Relaxed structures: Hf3ZrS4Se4

Biaxial strain was applied to Hf3ZrS4Se4 in the (0001) plane. Positive strain is tensile. The atoms and the rest of the lattice relaxed, so that the only stress is the imposed one.

Hf3ZrS4Se4 (P3m1), +0.8% biaxial strain in the (0001) plane, relaxed in PBE+D3(BJ) (VASP):
{"group": "P3m1", "cell": {"a": 7.388, "c": 5.894}, "sites": [["Hf", "3d", 0.0001, 0.5001, 0.9874], ["S", "1c", "2/3", "1/3", 0.7528], ["S", "3d", 0.1686, 0.3372, 0.7507], ["Se", "1b", "1/3", "2/3", 0.2621], ["Se", "3d", 0.3346, 0.1673, 0.2621], ["Zr", "1a", 0, 0, 0.9844]]}

Hf3ZrS4Se4 (P3m1), +1.6% biaxial strain in the (0001) plane, relaxed in PBE+D3(BJ) (VASP):
{"group": "P3m1", "cell": {"a": 7.447, "c": 5.874}, "sites": [["Hf", "3d", 0.3332, 0.1666, 0.9872], ["S", "1c", "2/3", "1/3", 0.7544], ["S", "3d", 0.1647, 0.3294, 0.7522], ["Se", "1a", 0, 0, 0.2609], ["Se", "3d", 0.5006, 0.0012, 0.2608], ["Zr", "1b", "1/3", "2/3", 0.9839]]}

Hf3ZrS4Se4 (P3m1), +2.4% biaxial strain in the (0001) plane, relaxed in PBE+D3(BJ) (VASP):
{"group": "P3m1", "cell": {"a": 7.505, "c": 5.853}, "sites": [["Hf", "3d", 0.1667, 0.3334, 0.0129], ["S", "1a", 0, 0, 0.2441], ["S", "3d", 0.0041, 0.502, 0.2462], ["Se", "1b", "1/3", "2/3", 0.7402], ["Se", "3d", 0.3322, 0.1661, 0.7405], ["Zr", "1c", "2/3", "1/3", 0.0167]]}

Hf3ZrS4Se4 (P3m1), +2.4% biaxial strain in the (0001) plane, other dimensions held, relaxed in PBE+D3(BJ) (VASP):
{"group": "P3m1", "cell": {"a": 7.505, "c": 5.914}, "sites": [["Hf", "3d", 0.1667, 0.3334, 0.0128], ["S", "1a", 0, 0, 0.2419], ["S", "3d", 0.0041, 0.502, 0.2441], ["Se", "1b", "1/3", "2/3", 0.7425], ["Se", "3d", 0.3322, 0.1661, 0.7428], ["Zr", "1c", "2/3", "1/3", 0.0166]]}
